Monoclinic La4GaPS2 from first principles

This crystal was derived from Y4GaPS2 (P2/m) by replacing Y by La.

Our DFT code relaxed the cell in r2SCAN, with our DFT code's soft PAW datasets, plane waves to 500 eV, Gaussian smearing of 0.1 eV. A copy was also relaxed with the hybrid HSE06 (our DFT code), PBEsol (our DFT code) and the hybrid HISS+SOC (our DFT code).

Computing times, on virtual CPUs of a shared AMD EPYC server
Method | k-points | One run
r2SCAN (our DFT code) | 6×11×6 | 2.2 min on 1 CPU
PBEsol (our DFT code) | 6×11×6 | 86 s on 1 CPU
r2SCAN+SOC (our DFT code) | 6×11×6 | 1.7 min on 4 CPUs
HSE06 (our DFT code) | 5×9×5 | 56 s on 6 CPUs
HISS+SOC (our DFT code) | 5×9×5 | 2.9 min on 16 CPUs
One run is the wall time to compute the 8-atom cell from scratch, at fixed geometry with those k-points, plus any analysis of its bands, orbitals and charges, which differs between methods.

The formation energy's elemental references include orthorhombic P and the S8 molecule. HSE06 tends to make a metal's bands too wide and its moments too large, so a GGA is often nearer to measurement. HISS+SOC tends to make a metal's bands too wide and its moments too large, so a GGA is often nearer to measurement. HISS is a doubly range-separated hybrid on PBE, with exact exchange only at middle range. The density of states is a broadened average over interpolated bands, and can be 20% or more from the value at the Fermi level itself.

The crystal is monoclinic (P2/m). Its primitive cell in POSCAR format:
La4GaPS2
1.0
7.4721 0 -0.0022
0 4.2163 0
-2.4212 0 7.035
P S Ga La
1 2 1 4
Direct
0.5 0.5 0
0 0.5 0.5
0.5 0 0.5
0 0 0
0.2549 0 0.7537
0.7451 0 0.2463
0.2569 0.5 0.2544
0.7431 0.5 0.7456

Formation energy (eV/atom): r2SCAN gives −1.816, HSE06 gives −1.762, PBEsol gives −1.598
Volume per atom (Å³): r2SCAN gives 27.70, HSE06 gives 27.40, PBEsol gives 26.35, HISS+SOC gives 27.51
Bulk modulus (GPa): PBEsol gives 73
Density of states at E_F (states/eV per atom): r2SCAN gives 0.34, HSE06 gives 0.24, PBEsol gives 0.45, HISS+SOC gives 0.21
Shear modulus (GPa): PBEsol gives 37
Debye temperature from elasticity (K): PBEsol gives 284

It has no band gap in r2SCAN, and the states at the Fermi level are mainly La d and Ga p. It has none in HSE06 or HISS+SOC either. r2SCAN-L in the program VASP has no result, as it failed a test of convergence.

At 0 K, r2SCAN finds no imaginary vibration in a supercell of 96 atoms.